Relaxed structures: SrCa3Au4

One point defect at a time was put into SrCa3Au4: Ca vacancy (site 2 of 3); H interstitial. The perfect cell has 32 atoms. Its lattice was held, and the atoms relaxed.

A neutral Ca vacancy (site 2 of 3) in SrCa3Au4 (P4/mmm), 32-atom cell, relaxed in r2SCAN:
{"group": "I4/mmm", "cell": {"a": 10.398, "c": 14.525}, "sites": [["Au", "16n", 0, 0.2463, 0.129], ["Au", "16n", 0, 0.2662, 0.3591], ["Ca", "2a", 0, 0, 0], ["Ca", "4c", 0, 0.5, 0], ["Ca", "4d", 0, 0.5, 0.25], ["Ca", "4e", 0, 0, 0.2608], ["Ca", "8f", 0.25, 0.25, 0.25], ["Sr", "8h", 0.2348, 0.2348, 0.5]]}

A neutral Ca vacancy (site 2 of 3) in SrCa3Au4 (P4/mmm), 32-atom cell, relaxed in PBEsol:
{"group": "I4/mmm", "cell": {"a": 10.288, "c": 14.352}, "sites": [["Au", "16n", 0, 0.2463, 0.1291], ["Au", "16n", 0, 0.2659, 0.3593], ["Ca", "2a", 0, 0, 0], ["Ca", "4c", 0, 0.5, 0], ["Ca", "4d", 0, 0.5, 0.25], ["Ca", "4e", 0, 0, 0.2609], ["Ca", "8f", 0.25, 0.25, 0.25], ["Sr", "8h", 0.2353, 0.2353, 0.5]]}

A neutral H interstitial in SrCa3Au4 (P4/mmm), 32-atom cell, relaxed in r2SCAN:
{"group": "Immm", "cell": {"a": 10.398, "b": 10.398, "c": 14.525}, "sites": [["Au", "4i", 0, 0, 0.1343], ["Au", "4i", 0, 0, 0.364], ["Au", "4j", 0, 0.5, 0.1311], ["Au", "4j", 0, 0.5, 0.3696], ["Au", "16o", 0.2493, 0.2495, 0.3681], ["Ca", "4g", 0, 0.2486, 0], ["Ca", "4h", 0, 0.2494, 0.5], ["Ca", "8l", 0, 0.2509, 0.2491], ["Ca", "8m", 0.2491, 0.5, 0.2509], ["H", "2c", 0, 0, 0.5], ["Sr", "4e", 0.2485, 0, 0], ["Sr", "4f", 0.2494, 0.5, 0]]}

A neutral H interstitial in SrCa3Au4 (P4/mmm), 32-atom cell, relaxed in PBEsol:
{"group": "Imm2", "cell": {"a": 10.288, "b": 14.352, "c": 10.288}, "sites": [["Au", "4d", 0, 0.1303, 0.2534], ["Au", "4d", 0, 0.1359, 0.7535], ["Au", "4d", 0, 0.364, 0.7534], ["Au", "4d", 0, 0.3706, 0.2535], ["Au", "8e", 0.2493, 0.3679, 0.504], ["Au", "8e", 0.2493, 0.3679, 0.0029], ["Ca", "2a", 0, 0, 0.0016], ["Ca", "2a", 0, 0, 0.5053], ["Ca", "2b", 0, 0.5, 0.0032], ["Ca", "2b", 0, 0.5, 0.5037], ["Ca", "4d", 0, 0.2492, 0.502], ["Ca", "4d", 0, 0.2492, 0.0049], ["Ca", "8e", 0.2485, 0.2508, 0.2534], ["H", "2b", 0, 0.5, 0.7535], ["Sr", "4c", 0.2474, 0, 0.7534], ["Sr", "4c", 0.2496, 0, 0.2535]]}
